Relaxed structures: Mn2Fe2Ni

In Mn2Fe2Ni, a fraction x of the Ni atoms was replaced by Co. Every composition used one cell of 15 atoms with 3 of these sites, and the atoms and the lattice relaxed.

Mn2Fe2Ni (Cm), relaxed in PBEsol:
{"group": "Cm", "cell": {"a": 4.204, "b": 2.427, "c": 10.054, "beta": 98.06}, "sites": [["Fe", "2a", 0.001, 0, 0.003], ["Fe", "2a", 0.2022, 0, 0.6064], ["Mn", "2a", 0.0988, 0.5, 0.7962], ["Mn", "2a", 0.3982, 0, 0.1945], ["Ni", "2a", 0.2998, 0.5, 0.4]]}

Mn2Fe2Ni (Cm), relaxed in r2SCAN:
{"group": "Cm", "cell": {"a": 4.212, "b": 2.431, "c": 10.084, "beta": 98.06}, "sites": [["Fe", "2a", 0.001, 0, 0.0031], ["Fe", "2a", 0.2021, 0, 0.6065], ["Mn", "2a", 0.0988, 0.5, 0.7959], ["Mn", "2a", 0.3982, 0, 0.1944], ["Ni", "2a", 0.2999, 0.5, 0.4001]]}

Mn6Fe6Co2Ni (Cm), relaxed in r2SCAN:
{"group": "Cm", "cell": {"a": 4.208, "b": 7.28, "c": 10.049, "beta": 98.13}, "sites": [["Co", "4b", 0.2001, 0.3334, 0.6009], ["Fe", "2a", 0.2951, 0.5, 0.3957], ["Fe", "2a", 0.499, 0.5, 0.9969], ["Fe", "4b", 0.2999, 0.1683, 0.3957], ["Fe", "4b", 0.4996, 0.1668, 0.9975], ["Mn", "2a", 0.1044, 0.5, 0.803], ["Mn", "2a", 0.4025, 0, 0.2042], ["Mn", "4b", 0.0992, 0.1684, 0.803], ["Mn", "4b", 0.4009, 0.3329, 0.2033], ["Ni", "2a", 0.1996, 0, 0.5995]]}

Mn2Fe2Co (Cm), relaxed in PBEsol:
{"group": "Cm", "cell": {"a": 4.196, "b": 2.42, "c": 10.002, "beta": 98.13}, "sites": [["Co", "2a", 0.2997, 0.5, 0.3991], ["Fe", "2a", 0.0007, 0, 0.0021], ["Fe", "2a", 0.2011, 0, 0.6029], ["Mn", "2a", 0.0988, 0.5, 0.797], ["Mn", "2a", 0.3997, 0, 0.1988]]}

Mn2Fe2Co (Cm), relaxed in r2SCAN:
{"group": "Cm", "cell": {"a": 4.204, "b": 2.425, "c": 10.029, "beta": 98.12}, "sites": [["Co", "2a", 0.2997, 0.5, 0.3993], ["Fe", "2a", 0.0007, 0, 0.0023], ["Fe", "2a", 0.201, 0, 0.6031], ["Mn", "2a", 0.099, 0.5, 0.7967], ["Mn", "2a", 0.3996, 0, 0.1986]]}
